Relaxed structures: MgCdF4

Biaxial strain was applied to MgCdF4 in the (001) plane. Positive strain is tensile. Indices refer to the conventional cell of the ordered crystal (Cmmm). On the tetragonal axes of the simpler crystal in which Mg and Cd aren't told apart, (001) is of the type {001}. The atoms and the rest of the lattice relaxed, so that the only stress is the imposed one.

MgCdF4 (Cmmm), -0.5% biaxial strain in the (001) plane, relaxed in PBEsol (VASP):
{"group": "Cmmm", "cell": {"a": 6.928, "b": 6.934, "c": 3.256}, "sites": [["Cd", "2a", 0, 0, 0], ["F", "4h", 0.2173, 0, 0.5], ["F", "4i", 0, 0.3206, 0], ["Mg", "2c", 0, 0.5, 0.5]]}

MgCdF4 (Cmmm), +0.5% biaxial strain in the (001) plane, relaxed in PBEsol (VASP):
{"group": "Cmmm", "cell": {"a": 6.998, "b": 7.004, "c": 3.227}, "sites": [["Cd", "2a", 0, 0, 0], ["F", "4h", 0.2179, 0, 0.5], ["F", "4i", 0, 0.3202, 0], ["Mg", "2c", 0, 0.5, 0.5]]}

MgCdF4 (Cmmm), +1% biaxial strain in the (001) plane, relaxed in PBEsol (VASP):
{"group": "Cmmm", "cell": {"a": 7.033, "b": 7.038, "c": 3.212}, "sites": [["Cd", "2a", 0, 0, 0], ["F", "4h", 0.2181, 0, 0.5], ["F", "4i", 0, 0.3201, 0], ["Mg", "2c", 0, 0.5, 0.5]]}

MgCdF4 (Cmmm), +1% biaxial strain in the (001) plane, other dimensions held, relaxed in PBEsol (VASP):
{"group": "Cmmm", "cell": {"a": 7.033, "b": 7.038, "c": 3.241}, "sites": [["Cd", "2a", 0, 0, 0], ["F", "4h", 0.2174, 0, 0.5], ["F", "4i", 0, 0.3204, 0], ["Mg", "2c", 0, 0.5, 0.5]]}
